Relaxed structures: HfPtS3Se

The amount of P in a sheet of HfPtS3Se was varied, by putting it in place of one Se atom in cells of 36 and 24 atoms. In each cell the atoms and the in-plane lattice relaxed.

A sheet of HfPtS3Se, relaxed in HSE06:
6
Lattice="6.0434 0 0 0 3.619 0 0 0 16.0821" pbc="T T F"
S 4.045 1.809 6.532
Se 0.835 0 6.641
Hf 3.223 0 8.073
Pt 5.946 1.809 8.061
S 1.915 1.809 9.352
S 5.188 0 9.534

A sheet of HfPtS3Se, relaxed in PBEsol:
6
Lattice="5.937 0 0 0 3.5883 0 0 0 16.0821" pbc="T T F"
S 3.951 1.794 6.481
Se 0.823 0 6.658
Hf 3.217 0 8.054
Pt 5.797 1.794 8.078
S 1.894 1.794 9.332
S 5.097 0 9.591

A sheet of HfPtS3Se, relaxed in r2SCAN:
6
Lattice="6.055 0 0 0 3.6223 0 0 0 16.0821" pbc="T T F"
S 4.043 1.811 6.525
Se 0.848 0 6.635
Hf 3.237 0 8.072
Pt 5.951 1.811 8.061
S 1.927 1.811 9.35
S 5.187 0 9.551

P substituting for Se in a sheet of HfPtS3Se, 16.7% P, spin-polarized, relaxed in HSE06:
36
Lattice="12.1219 0 0 -6.061 10.8455 0 0 0 16.0821" pbc="T T F"
S 4.082 1.81 6.508
S 10.12 1.796 6.532
S -2.011 5.424 6.512
S 4.05 5.422 6.512
S -1.979 9.035 6.508
S 4.059 9.049 6.532
Se 6.925 0 6.63
Se 0.818 3.586 6.641
Se 6.909 3.62 6.629
Se 0.848 7.225 6.629
Se 6.879 7.26 6.641
P 0.827 0 6.942
Pt 5.98 1.809 8.048
Hf 3.219 3.617 8.046
Pt -0.108 5.419 8.043
Pt 5.953 5.426 8.043
Hf -2.841 7.229 8.046
Pt -0.081 9.037 8.048
Hf 3.356 0 8.061
Hf 9.292 0 8.08
Pt -0.127 1.78 8.078
Hf 9.306 3.63 8.078
Hf 3.245 7.215 8.078
Pt 5.934 9.066 8.078
S 1.928 1.767 9.3
S 7.984 1.821 9.345
S 1.903 5.408 9.328
S 7.964 5.438 9.328
S 1.923 9.025 9.345
S -4.133 9.079 9.3
S 5.256 0 9.547
S 5.194 3.61 9.505
S -0.867 7.235 9.505
S 11.235 0 9.574
S -0.91 3.687 9.571
S 5.151 7.158 9.571

P substituting for Se in a sheet of HfPtS3Se, 16.7% P, spin-polarized, relaxed in PBEsol:
36
Lattice="11.9191 0 0 -5.9596 10.7553 0 0 0 16.0821" pbc="T T F"
S 4 1.799 6.45
S 9.927 1.782 6.492
S -1.997 5.372 6.461
S 3.962 5.384 6.461
S -1.96 8.956 6.45
S 3.967 8.973 6.492
Se 6.816 0 6.644
Se 6.798 3.596 6.64
Se 0.839 7.159 6.64
Se 0.805 3.553 6.663
Se 6.765 7.202 6.663
P 0.831 0 6.997
Hf 3.331 0 8.018
Hf 3.228 3.588 8.018
Hf -2.732 7.167 8.018
Hf 9.184 0 8.07
Pt -0.173 1.774 8.108
Pt 5.84 1.797 8.059
Hf 9.187 3.599 8.061
Pt -0.147 5.373 8.058
Pt 5.812 5.383 8.058
Hf 3.228 7.156 8.061
Pt -0.119 8.959 8.059
Pt 5.787 8.982 8.108
S 1.911 1.751 9.269
S 7.86 1.806 9.333
S 1.887 5.355 9.309
S 7.846 5.401 9.309
S 1.9 8.949 9.333
S -4.048 9.004 9.269
S 5.159 0 9.579
S 11.038 0 9.642
S 5.108 3.582 9.56
S -0.899 3.657 9.626
S 5.061 7.098 9.626
S -0.852 7.173 9.56

P substituting for Se in a sheet of HfPtS3Se, 16.7% P, spin-polarized, relaxed in r2SCAN:
36
Lattice="12.1424 0 0 -6.0712 10.8542 0 0 0 16.0821" pbc="T T F"
S 4.073 1.807 6.507
S 10.128 1.8 6.527
S -2.024 5.428 6.506
S 4.047 5.426 6.506
S -1.998 9.048 6.507
S 4.056 9.054 6.527
Se 6.946 0 6.623
Se 0.834 3.59 6.63
Se 6.93 3.623 6.621
Se 0.858 7.231 6.621
Se 6.905 7.264 6.63
P 0.831 0 6.914
Pt 5.983 1.811 8.049
Hf 3.236 3.619 8.046
Pt -0.113 5.421 8.042
Pt 5.959 5.433 8.042
Hf -2.835 7.235 8.046
Pt -0.088 9.043 8.049
Hf 3.353 0 8.072
Hf 9.316 0 8.079
Pt -0.124 1.774 8.067
Hf 9.326 3.636 8.079
Hf 3.254 7.219 8.079
Pt 5.947 9.081 8.067
S 1.939 1.774 9.307
S 8.007 1.821 9.345
S 1.916 5.41 9.328
S 7.987 5.444 9.328
S 1.936 9.033 9.345
S -4.132 9.08 9.307
S 5.194 3.615 9.524
S -0.877 7.239 9.524
S 5.25 0 9.561
S 11.245 0 9.588
S -0.921 3.685 9.584
S 5.151 7.169 9.584

P substituting for Se in a sheet of HfPtS3Se, 25% P, spin-polarized, relaxed in HSE06:
24
Lattice="6.0705 -7.2247 0 6.0705 7.2247 0 0 0 16.0821" pbc="T T F"
S 4.091 -1.813 6.505
S 10.126 -1.796 6.517
S 4.091 1.813 6.505
S 10.126 1.796 6.517
Se 6.903 -3.643 6.637
Se 6.933 0 6.615
Se 6.903 3.643 6.637
P 0.829 0 6.933
Pt 5.986 -1.809 8.043
Pt 5.986 1.809 8.043
Pt 5.936 -5.447 8.064
Hf 3.241 -3.605 8.066
Hf 3.361 0 8.052
Hf 9.294 0 8.064
Hf 3.241 3.605 8.066
Pt 5.936 5.447 8.064
S 1.916 -1.761 9.284
S 7.994 -1.823 9.34
S 1.916 1.761 9.284
S 7.994 1.823 9.34
S 5.268 0 9.531
S 5.155 -3.539 9.556
S 11.239 0 9.556
S 5.155 3.539 9.556

P substituting for Se in a sheet of HfPtS3Se, 25% P, spin-polarized, relaxed in PBEsol:
24
Lattice="5.9719 -7.1653 0 5.9719 7.1653 0 0 0 16.0821" pbc="T T F"
S 4.009 -1.802 6.452
S 9.942 -1.778 6.472
S 4.009 1.802 6.452
S 9.942 1.778 6.472
Se 6.827 0 6.632
Se 6.791 -3.62 6.652
Se 6.791 3.62 6.652
P 0.838 0 6.985
Hf 3.236 -3.577 8.039
Hf 3.338 0 8.014
Hf 3.236 3.577 8.039
Pt 5.793 -5.395 8.092
Pt 5.851 -1.797 8.054
Hf 9.194 0 8.055
Pt 5.851 1.797 8.054
Pt 5.793 5.395 8.092
S 7.877 -1.813 9.322
S 1.9 -1.745 9.258
S 1.9 1.745 9.258
S 7.877 1.813 9.322
S 5.068 -3.512 9.608
S 5.176 0 9.566
S 11.049 0 9.624
S 5.068 3.512 9.608

P substituting for Se in a sheet of HfPtS3Se, 25% P, spin-polarized, relaxed in r2SCAN:
24
Lattice="6.0802 -7.2308 0 6.0802 7.2308 0 0 0 16.0821" pbc="T T F"
S 4.081 -1.81 6.505
S 10.134 -1.801 6.511
S 4.081 1.81 6.505
S 10.134 1.801 6.511
Se 6.926 -3.644 6.627
Se 6.953 0 6.608
Se 6.926 3.644 6.627
P 0.833 0 6.907
Pt 5.99 -1.812 8.042
Pt 5.99 1.812 8.042
Pt 5.949 -5.458 8.054
Hf 3.253 -3.607 8.069
Hf 3.359 0 8.062
Hf 9.319 0 8.061
Hf 3.253 3.607 8.069
Pt 5.949 5.458 8.054
S 1.927 -1.768 9.294
S 8.017 -1.823 9.339
S 1.927 1.768 9.294
S 8.017 1.823 9.339
S 5.263 0 9.544
S 5.157 -3.548 9.571
S 11.249 0 9.57
S 5.157 3.548 9.571
